Relaxed structures: Sn4S4Se3Te

In Sn4S4Se3Te, one Sn atom in 8 (site 3 of 3) was replaced by Ga, In or Bi. All runs used one cell of 24 atoms, in which the atoms and the lattice relaxed.

Sn4S4Se3Te (Cm), relaxed in r2SCAN (our DFT code):
{"group": "Cm", "cell": {"a": 13.15, "b": 7.703, "c": 7.594, "beta": 124.63}, "sites": [["S", "2a", 0.3658, 0.5, 0.6049], ["S", "2a", 0.3826, 0, 0.6248], ["S", "4b", 0.1173, 0.266, 0.6223], ["Se", "2a", 0.374, 0, 0.1277], ["Se", "4b", 0.1262, 0.2507, 0.1314], ["Sn", "2a", 0.1222, 0.5, 0.8706], ["Sn", "2a", 0.1242, 0.5, 0.381], ["Sn", "4b", 0.3775, 0.2467, 0.3838], ["Te", "2a", 0.3893, 0.5, 0.1159]]}

Sn4S4Se3Te (Cm), relaxed in PBEsol (our DFT code):
{"group": "Cm", "cell": {"a": 12.997, "b": 7.619, "c": 7.513, "beta": 124.54}, "sites": [["S", "2a", 0.3671, 0.5, 0.6097], ["S", "2a", 0.3812, 0, 0.6265], ["S", "4b", 0.1191, 0.2626, 0.6244], ["Se", "2a", 0.3719, 0, 0.1215], ["Se", "4b", 0.124, 0.246, 0.1303], ["Sn", "2a", 0.1224, 0.5, 0.8718], ["Sn", "2a", 0.1238, 0.5, 0.3814], ["Sn", "4b", 0.3776, 0.2468, 0.3838], ["Te", "2a", 0.3923, 0.5, 0.1122]]}

Sn4S4Se3Te (Cm), relaxed in HSE06 (our DFT code):
{"group": "Cm", "cell": {"a": 13.114, "b": 7.691, "c": 7.578, "beta": 124.58}, "sites": [["S", "2a", 0.365, 0.5, 0.6024], ["S", "2a", 0.3833, 0, 0.6239], ["S", "4b", 0.1166, 0.2674, 0.6216], ["Se", "2a", 0.3748, 0, 0.1298], ["Se", "4b", 0.1268, 0.2521, 0.1322], ["Sn", "2a", 0.1222, 0.5, 0.8708], ["Sn", "2a", 0.1243, 0.5, 0.3814], ["Sn", "4b", 0.3775, 0.2466, 0.3837], ["Te", "2a", 0.3886, 0.5, 0.1168]]}

Sn4S4Se3Te (Cm), relaxed in LDA (CP2K):
{"group": "Cm", "cell": {"a": 12.885, "b": 7.542, "c": 7.433, "beta": 124.55}, "sites": [["S", "2a", 0.3679, 0.5, 0.612], ["S", "2a", 0.3804, 0, 0.628], ["S", "4b", 0.1194, 0.2611, 0.6249], ["Se", "2a", 0.3716, 0, 0.1202], ["Se", "4b", 0.1242, 0.2453, 0.1299], ["Sn", "2a", 0.122, 0.5, 0.8714], ["Sn", "2a", 0.1238, 0.5, 0.3808], ["Sn", "4b", 0.3777, 0.2467, 0.3837], ["Te", "2a", 0.3917, 0.5, 0.1105]]}

Ga substituting for Sn (site 3 of 3) in Sn4S4Se3Te (Cm), 1 in 8, relaxed in r2SCAN (our DFT code):
24
Lattice="-6.6938 -3.8244 0.0341 -6.6938 3.8244 0.0341 2.2946 -3.8244 -12.0742" pbc="T T T"
Se -3.254 -5.736 -11.287
S -0.08 -3.824 -11.269
Se -3.254 -1.913 -11.287
S -6.609 -3.824 -11.219
Sn -0.973 -1.863 -9.767
Sn -4.496 -3.824 -9.73
Sn -7.667 -1.961 -9.733
S -5.589 -5.595 -8.265
S -5.589 -2.054 -8.265
Se -8.809 -3.824 -8.207
Te -2.155 -3.824 -7.957
Ga -6.598 -3.824 -6.816
Se -1.047 -1.866 -5.366
S -4.618 -3.824 -5.301
Se -7.74 -1.958 -5.332
S -4.428 0 -5.257
Sn -5.5 -1.894 -3.829
Sn -2.281 0 -3.828
Sn -5.5 1.894 -3.829
S -10.084 -2.027 -2.302
S -3.39 -1.798 -2.336
Se -6.664 0 -2.284
Te -6.671 -3.824 -1.973
Sn -4.438 0 -0.775

Ga substituting for Sn (site 3 of 3) in Sn4S4Se3Te (Cm), 1 in 8, relaxed in PBEsol (our DFT code):
24
Lattice="-6.6325 -3.7722 0.0404 -6.6325 3.7722 0.0404 2.2856 -3.7722 -11.9362" pbc="T T T"
Se -3.229 -5.701 -11.174
S -0.042 -3.772 -11.153
Se -3.229 -1.843 -11.174
S -6.535 -3.772 -11.106
Sn -0.955 -1.841 -9.653
Sn -4.432 -3.772 -9.614
Sn -7.588 -1.931 -9.613
S -5.515 -5.545 -8.145
Se -8.757 -3.772 -8.078
S -5.515 -2 -8.145
Te -2.124 -3.772 -7.785
Ga -6.523 -3.772 -6.743
S -4.545 -3.772 -5.258
Se -7.678 -1.898 -5.296
Se -1.046 -1.875 -5.337
S -4.379 0 -5.223
Sn -5.447 -1.869 -3.782
Sn -2.247 0 -3.782
Sn -5.447 1.869 -3.782
S -9.974 -1.97 -2.255
S -3.342 -1.803 -2.295
Se -6.644 0 -2.243
Te -6.604 -3.772 -1.877
Sn -4.402 0 -0.77

Ga substituting for Sn (site 3 of 3) in Sn4S4Se3Te (Cm), 1 in 8, relaxed in LDA (CP2K):
24
Lattice="-6.5746 -3.7311 0.0249 -6.5746 3.7311 0.0249 2.2384 -3.7311 -11.8361" pbc="T T T"
Se -3.224 -5.646 -11.086
S -0.057 -3.731 -11.072
Se -3.224 -1.816 -11.086
S -6.498 -3.731 -11.05
Sn -7.542 -1.911 -9.554
Sn -0.968 -1.82 -9.579
Sn -4.42 -3.731 -9.55
S -5.487 -5.497 -8.095
S -5.487 -1.965 -8.095
Se -8.711 -3.731 -8.03
Te -2.146 -3.731 -7.734
Ga -6.477 -3.731 -6.702
Se -7.619 -1.868 -5.259
Se -1.045 -1.863 -5.284
S -4.503 -3.731 -5.231
S -4.346 0 -5.208
Sn -5.405 -1.849 -3.764
Sn -2.238 0 -3.757
Sn -5.405 1.849 -3.764
S -9.893 -1.936 -2.259
S -3.318 -1.795 -2.284
Se -6.596 0 -2.232
Te -6.568 -3.731 -1.874
Sn -4.369 0 -0.771

In substituting for Sn (site 3 of 3) in Sn4S4Se3Te (Cm), 1 in 8, relaxed in r2SCAN (our DFT code):
24
Lattice="-6.6923 -3.8077 0.0268 -6.6923 3.8077 0.0268 2.2813 -3.8077 -12.3518" pbc="T T T"
Se -3.261 -5.709 -11.583
S -0.1 -3.808 -11.56
Se -3.261 -1.906 -11.583
S -6.624 -3.808 -11.504
Sn -0.991 -1.86 -10.051
Sn -4.502 -3.808 -10.016
Sn -7.683 -1.948 -10.024
S -5.574 -5.634 -8.6
S -5.574 -1.981 -8.6
Se -8.886 -3.808 -8.516
Te -2.181 -3.808 -8.216
In -6.614 -3.808 -6.968
Se -1.077 -1.92 -5.371
S -4.54 -3.808 -5.303
Se -7.769 -1.887 -5.344
S -4.423 0 -5.308
Sn -5.497 -1.888 -3.876
Sn -2.273 0 -3.862
Sn -5.497 1.888 -3.876
S -3.394 -1.79 -2.369
S -10.087 -2.017 -2.343
Se -6.663 0 -2.31
Te -6.673 -3.808 -2.001
Sn -4.432 0 -0.801

In substituting for Sn (site 3 of 3) in Sn4S4Se3Te (Cm), 1 in 8, relaxed in PBEsol (our DFT code):
24
Lattice="-6.6243 -3.7562 0.0308 -6.6243 3.7562 0.0308 2.2661 -3.7562 -12.2059" pbc="T T T"
Se -3.236 -5.673 -11.459
Se -3.236 -1.839 -11.459
S -6.544 -3.756 -11.385
S -0.065 -3.756 -11.434
Sn -4.435 -3.756 -9.891
Sn -7.599 -1.918 -9.894
Sn -0.975 -1.838 -9.925
S -5.493 -5.587 -8.476
S -5.493 -1.925 -8.476
Se -8.831 -3.756 -8.388
Te -2.148 -3.756 -8.037
In -6.54 -3.756 -6.887
S -4.463 -3.756 -5.261
Se -1.081 -1.935 -5.339
Se -7.705 -1.822 -5.308
S -4.373 0 -5.276
Sn -5.441 -1.863 -3.831
Sn -2.238 0 -3.822
Sn -5.441 1.863 -3.831
S -9.968 -1.962 -2.303
S -3.343 -1.794 -2.334
Se -6.638 0 -2.269
Te -6.6 -3.756 -1.912
Sn -4.391 0 -0.797

In substituting for Sn (site 3 of 3) in Sn4S4Se3Te (Cm), 1 in 8, relaxed in HSE06 (our DFT code):
24
Lattice="-6.684 -3.7999 0.0371 -6.684 3.7999 0.0371 2.2976 -3.7999 -12.3161" pbc="T T T"
Se -3.235 -5.688 -11.541
S -0.095 -3.8 -11.518
Se -3.235 -1.912 -11.541
S -6.602 -3.8 -11.45
Sn -4.484 -3.8 -9.98
Sn -7.656 -1.945 -9.983
Sn -0.972 -1.855 -10.02
S -5.555 -5.613 -8.572
S -5.555 -1.986 -8.572
Se -8.85 -3.8 -8.484
Te -2.161 -3.8 -8.202
In -6.595 -3.8 -6.933
S -4.539 -3.8 -5.266
Se -7.749 -1.89 -5.31
Se -1.065 -1.91 -5.347
S -4.417 0 -5.268
Sn -5.485 -1.884 -3.851
Sn -5.485 1.884 -3.851
Sn -2.264 0 -3.848
S -3.39 -1.776 -2.359
S -10.074 -2.024 -2.322
Se -6.64 0 -2.292
Te -6.657 -3.8 -1.99
Sn -4.422 0 -0.794

In substituting for Sn (site 3 of 3) in Sn4S4Se3Te (Cm), 1 in 8, relaxed in LDA (CP2K):
24
Lattice="-6.5637 -3.7179 0.0185 -6.5637 3.7179 0.0185 2.2233 -3.7179 -12.0944" pbc="T T T"
Se -3.226 -5.621 -11.358
Se -3.226 -1.815 -11.358
S -6.501 -3.718 -11.311
S -0.075 -3.718 -11.339
Sn -4.415 -3.718 -9.813
Sn -7.547 -1.899 -9.819
Sn -0.983 -1.819 -9.837
S -5.455 -5.545 -8.412
S -5.455 -1.891 -8.412
Se -8.775 -3.718 -8.323
Te -2.159 -3.718 -7.969
In -6.485 -3.718 -6.84
Se -1.079 -1.923 -5.288
Se -7.643 -1.795 -5.269
S -4.336 0 -5.256
S -4.416 -3.718 -5.229
Sn -5.396 -1.843 -3.81
Sn -2.226 0 -3.792
Sn -5.396 1.843 -3.81
S -9.882 -1.931 -2.299
S -3.318 -1.787 -2.318
Se -6.589 0 -2.254
Te -6.559 -3.718 -1.907
Sn -4.357 0 -0.794

Bi substituting for Sn (site 3 of 3) in Sn4S4Se3Te (Cm), 1 in 8, relaxed in r2SCAN (our DFT code):
24
Lattice="-6.678 -3.7813 -0.0049 -6.678 3.7813 -0.0049 2.2173 -3.7813 -12.7786" pbc="T T T"
Se -3.312 -5.676 -12.033
S -6.675 -3.781 -11.967
S -0.165 -3.781 -12.034
Se -3.312 -1.887 -12.033
Sn -4.541 -3.781 -10.466
Sn -7.731 -1.917 -10.515
Sn -1.053 -1.864 -10.51
S -5.607 -5.672 -9.126
S -5.607 -1.89 -9.126
Se -8.951 -3.781 -8.948
Te -2.249 -3.781 -8.633
Bi -6.654 -3.781 -7.242
Se -1.107 -1.957 -5.418
Se -7.785 -1.824 -5.423
S -4.404 0 -5.39
S -4.44 -3.781 -5.32
Sn -5.484 -1.886 -3.971
Sn -5.484 1.886 -3.971
Sn -2.259 0 -3.913
S -10.083 -1.996 -2.433
S -3.405 -1.785 -2.429
Se -6.668 0 -2.387
Te -6.68 -3.781 -2.081
Sn -4.434 0 -0.86

Bi substituting for Sn (site 3 of 3) in Sn4S4Se3Te (Cm), 1 in 8, relaxed in PBEsol (our DFT code):
24
Lattice="-6.6145 -3.7143 -0.0105 -6.6145 3.7143 -0.0105 2.1853 -3.7143 -12.6405" pbc="T T T"
Se -3.304 -5.623 -11.914
S -6.598 -3.714 -11.868
S -0.145 -3.714 -11.929
Se -3.304 -1.806 -11.914
Sn -7.664 -1.881 -10.408
Sn -1.05 -1.833 -10.398
Sn -4.488 -3.714 -10.343
S -5.551 -5.611 -9.012
S -5.551 -1.818 -9.012
Se -8.92 -3.714 -8.836
Te -2.236 -3.714 -8.473
Bi -6.596 -3.714 -7.174
Se -1.119 -1.976 -5.376
Se -7.734 -1.738 -5.387
S -4.35 0 -5.376
S -4.372 -3.714 -5.311
Sn -5.436 -1.851 -3.951
Sn -5.436 1.851 -3.951
Sn -2.227 0 -3.877
S -9.984 -1.925 -2.417
S -3.37 -1.79 -2.407
Se -6.653 0 -2.354
Te -6.617 -3.714 -2.008
Sn -4.404 0 -0.862

Bi substituting for Sn (site 3 of 3) in Sn4S4Se3Te (Cm), 1 in 8, relaxed in HSE06 (our DFT code):
24
Lattice="-6.6821 -3.7477 -0.0152 -6.6821 3.7477 -0.0152 2.1988 -3.7477 -12.8468" pbc="T T T"
Se -3.324 -5.623 -12.103
S -0.198 -3.748 -12.125
Se -3.324 -1.873 -12.103
S -6.703 -3.748 -12.048
Sn -7.753 -1.899 -10.612
Sn -1.071 -1.849 -10.597
Sn -4.576 -3.748 -10.541
S -5.652 -5.622 -9.225
S -5.652 -1.873 -9.225
Se -8.954 -3.748 -9.003
Te -2.285 -3.748 -8.742
Bi -6.681 -3.748 -7.294
Se -1.096 -1.929 -5.412
Se -7.778 -1.819 -5.427
S -4.4 0 -5.39
S -4.449 -3.748 -5.328
Sn -5.481 -1.874 -4.002
Sn -5.481 1.874 -4.002
Sn -2.248 0 -3.911
S -10.105 -1.981 -2.46
S -3.423 -1.767 -2.445
Se -6.665 0 -2.391
Te -6.686 -3.748 -2.086
Sn -4.435 0 -0.874

Bi substituting for Sn (site 3 of 3) in Sn4S4Se3Te (Cm), 1 in 8, relaxed in LDA (CP2K):
24
Lattice="-6.5499 -3.6734 -0.0308 -6.5499 3.6734 -0.0308 2.1249 -3.6734 -12.5122" pbc="T T T"
Se -3.306 -5.57 -11.799
S -6.563 -3.673 -11.783
S -0.17 -3.673 -11.822
Se -3.306 -1.777 -11.799
Sn -4.477 -3.673 -10.251
Sn -7.623 -1.858 -10.332
Sn -1.073 -1.815 -10.301
S -5.528 -5.574 -8.944
S -5.528 -1.773 -8.944
Se -8.879 -3.673 -8.759
Te -2.268 -3.673 -8.378
Bi -6.567 -3.673 -7.12
Se -7.669 -1.699 -5.359
S -4.306 0 -5.361
S -4.324 -3.673 -5.289
Se -1.119 -1.974 -5.329
Sn -5.386 -1.83 -3.937
Sn -5.386 1.83 -3.937
Sn -2.212 0 -3.849
S -9.893 -1.89 -2.427
S -3.343 -1.784 -2.396
Se -6.602 0 -2.345
Te -6.577 -3.673 -2.013
Sn -4.368 0 -0.865
